Relaxed structures: La6RhTe2

In La6RhTe2, one La atom in 18 (14-fold site) was replaced by Y or Hf. All runs used one cell of 27 atoms, in which the atoms and the lattice relaxed.

La6RhTe2 (P31m), relaxed in r2SCAN (VASP):
{"group": "P31m", "cell": {"a": 8.862, "c": 4.079}, "sites": [["La", "3c", 0, 0.4144, 0.0001], ["La", "3c", 0, 0.7605, 0.4997], ["Rh", "1a", 0, 0, 0.9994], ["Te", "2b", "1/3", "2/3", 0.5006]]}

La6RhTe2 (P31m), relaxed in PBEsol (VASP):
{"group": "P31m", "cell": {"a": 8.72, "c": 3.978}, "sites": [["La", "3c", 0, 0.2426, 0.5], ["La", "3c", 0, 0.5847, 0.0001], ["Rh", "1a", 0, 0, 0.9999], ["Te", "2b", "1/3", "2/3", 0.4998]]}

La6RhTe2 (P31m), relaxed in BEEF-vdW (VASP):
{"group": "P31m", "cell": {"a": 8.912, "c": 4.087}, "sites": [["La", "3c", 0, 0.2426, 0.4989], ["La", "3c", 0, 0.586, 0.0008], ["Rh", "1a", 0, 0, 0.9997], ["Te", "2b", "1/3", "2/3", 0.5006]]}

Y substituting for La (14-fold site) in La6RhTe2 (P31m), 1 in 18, relaxed in r2SCAN (VASP):
27
Lattice="8.8461 0 4.0913 -4.4225 7.6278 4.09 -4.4225 -7.6278 4.09" pbc="T T T"
La 1.072 -1.831 2.034
La 1.072 1.831 2.034
La -2.109 0 2.06
La -1.821 -3.191 4.104
Rh 0.041 0 4.091
La 3.624 0 4.129
Rh 8.785 0 4.079
La -1.821 3.191 4.104
Te 0.053 -5.155 6.137
Te -4.419 -2.538 6.133
Te 4.429 -2.55 6.146
La 1.063 -1.834 6.139
La -2.112 0 6.122
La 1.063 1.834 6.139
Te -4.419 2.538 6.133
Te 4.429 2.55 6.146
Te 0.053 5.155 6.137
La 2.603 -4.492 8.193
La -1.814 -3.153 8.161
La -5.218 0 8.151
Rh -0.056 0 8.182
La 3.647 0 8.183
La -1.814 3.153 8.161
La 2.603 4.492 8.193
La 1.027 -1.801 10.225
Y -2.125 0 10.214
La 1.027 1.801 10.225

Y substituting for La (14-fold site) in La6RhTe2 (P31m), 1 in 18, relaxed in PBEsol (VASP):
27
Lattice="8.6975 0 3.9839 -4.3487 7.5158 3.9838 -4.3487 -7.5158 3.9838" pbc="T T T"
La 1.065 -1.823 1.981
La -2.108 0 2.006
La 1.065 1.823 1.981
La -1.796 -3.145 3.992
Rh 0.023 0 3.986
La 3.577 0 4.015
Rh 8.658 0 3.973
La -1.796 3.145 3.992
Te 0.045 -5.069 5.976
Te -4.345 -2.503 5.973
Te 4.353 -2.509 5.985
La 1.056 -1.831 5.984
La -2.112 0 5.964
La 1.056 1.831 5.984
Te -4.345 2.503 5.973
Te 4.353 2.509 5.985
Te 0.045 5.069 5.976
La -5.116 0 7.94
La 2.548 -4.409 7.977
La -1.794 -3.124 7.951
Rh -0.035 0 7.973
La 3.597 0 7.968
La -1.794 3.124 7.951
La 2.548 4.409 7.977
Y -2.107 0 9.949
La 1.03 -1.805 9.957
La 1.03 1.805 9.957

Y substituting for La (14-fold site) in La6RhTe2 (P31m), 1 in 18, relaxed in BEEF-vdW (VASP):
27
Lattice="8.8903 0 4.0954 -4.4447 7.6729 4.0944 -4.4447 -7.6729 4.0944" pbc="T T T"
La 1.093 -1.862 2.041
La 1.093 1.862 2.041
La -2.146 0 2.07
La -1.83 -3.2 4.1
Rh 0.034 0 4.098
La 3.644 0 4.117
Rh 8.819 0 4.078
La -1.83 3.2 4.1
Te 0.047 -5.176 6.142
Te -4.443 -2.557 6.135
Te 4.448 -2.562 6.148
La -2.156 0 6.127
Te -4.443 2.557 6.135
Te 4.448 2.562 6.148
Te 0.047 5.176 6.142
La 1.079 -1.87 6.156
La 1.079 1.87 6.156
La 2.618 -4.53 8.197
La -1.825 -3.167 8.175
La -5.229 0 8.163
Rh -0.059 0 8.199
La 3.662 0 8.192
La -1.825 3.167 8.175
La 2.618 4.53 8.197
La 1.048 -1.841 10.239
Y -2.142 0 10.223
La 1.048 1.841 10.239

Hf substituting for La (14-fold site) in La6RhTe2 (P31m), 1 in 18, relaxed in r2SCAN (VASP):
27
Lattice="8.8136 0 4.0919 -4.4057 7.5932 4.0895 -4.4057 -7.5932 4.0895" pbc="T T T"
La 1.091 -1.827 2.068
La -2.091 0 2.074
La 1.091 1.827 2.068
Rh 8.52 0 3.957
La -1.817 -3.189 4.12
Rh 0.063 0 4.097
La 3.679 0 4.092
La -1.817 3.189 4.12
Te 0.077 -5.145 6.139
Te -4.415 -2.537 6.125
Te 4.419 -2.545 6.144
La 1.07 -1.838 6.106
La -2.11 0 6.143
La 1.07 1.838 6.106
Te -4.415 2.537 6.125
Te 4.419 2.545 6.144
Te 0.077 5.145 6.139
La 2.608 -4.527 8.163
La -1.801 -3.092 8.173
La -5.118 0 8.175
La 3.659 0 8.186
La -1.801 3.092 8.173
La 2.608 4.527 8.163
Rh -0.226 0 8.301
La 1.017 -1.794 10.233
Hf -2.028 0 10.182
La 1.017 1.794 10.233

Hf substituting for La (14-fold site) in La6RhTe2 (P31m), 1 in 18, relaxed in PBEsol (VASP):
27
Lattice="8.6653 0 3.9803 -4.3315 7.4898 3.9779 -4.3315 -7.4898 3.9779" pbc="T T T"
La 1.078 -1.816 1.984
La -2.091 0 1.998
La 1.078 1.816 1.984
La -1.78 -3.142 3.994
Rh 0.041 0 3.981
La 3.615 0 3.993
La -1.78 3.142 3.994
Te 0.069 -5.072 5.971
Te -4.331 -2.503 5.954
Te 4.339 -2.504 5.98
La 1.052 -1.83 5.971
La -2.103 0 5.97
La 1.052 1.83 5.971
Te -4.331 2.503 5.954
Te 4.339 2.504 5.98
Te 0.069 5.072 5.971
La 2.548 -4.435 7.944
La -5.024 0 7.943
La 2.548 4.435 7.944
La -1.779 -3.075 7.956
La 3.596 0 7.959
La -1.779 3.075 7.956
Rh -0.186 0 8.074
Hf -2.036 0 9.929
La 1.021 -1.809 9.951
La 1.021 1.809 9.951
Rh -0.213 0 11.813

Hf substituting for La (14-fold site) in La6RhTe2 (P31m), 1 in 18, relaxed in BEEF-vdW (VASP):
27
Lattice="8.8569 0 4.089 -4.4283 7.6465 4.0888 -4.4283 -7.6465 4.0888" pbc="T T T"
La 1.099 -1.853 2.041
La 1.099 1.853 2.041
La -2.137 0 2.072
La -1.816 -3.189 4.102
Rh 0.044 0 4.092
La 3.699 0 4.079
La -1.816 3.189 4.102
Te 0.056 -5.161 6.137
Te -4.432 -2.557 6.12
Te 4.434 -2.56 6.138
La 1.081 -1.867 6.137
La -2.149 0 6.135
La 1.081 1.867 6.137
Te -4.432 2.557 6.12
Te 4.434 2.56 6.138
Te 0.056 5.161 6.137
La 2.61 -4.553 8.155
La -1.818 -3.112 8.188
La -5.129 0 8.18
La 3.675 0 8.18
La -1.818 3.112 8.188
La 2.61 4.553 8.155
Rh -0.204 0 8.296
La 1.042 -1.836 10.232
Hf -2.054 0 10.19
La 1.042 1.836 10.232
Rh -0.254 0 12.14
